Relaxed structures: CoPdNi

In CoPdNi, every Ni atom was replaced by Mn, Fe or Pt. Each began in the structure of CoPdNi, and the atoms and the lattice relaxed within its symmetry.

CoPdMn (I4mm), spin-polarized, not the ground state, relaxed in PBE (VASP):
{"group": "I4mm", "cell": {"a": 2.729, "c": 10.911}, "sites": [["Co", "2a", 0, 0, 0.9968], ["Mn", "2a", 0, 0, 0.3418], ["Pd", "2a", 0, 0, 0.6614]]}

CoPdFe (I4mm), spin-polarized, relaxed in PBE (VASP):
{"group": "I4mm", "cell": {"a": 2.895, "c": 9.297}, "sites": [["Co", "2a", 0, 0, 0.9825], ["Fe", "2a", 0, 0, 0.3493], ["Pd", "2a", 0, 0, 0.6681]]}

CoPdPt (I4mm), held on the lattice of CoPdNi, spin-polarized, relaxed in PBE (VASP):
{"group": "I4mm", "cell": {"a": 2.631, "c": 10.829}, "sites": [["Co", "2a", 0, 0, 0.0001], ["Pd", "2a", 0, 0, 0.6575], ["Pt", "2a", 0, 0, 0.3424]]}
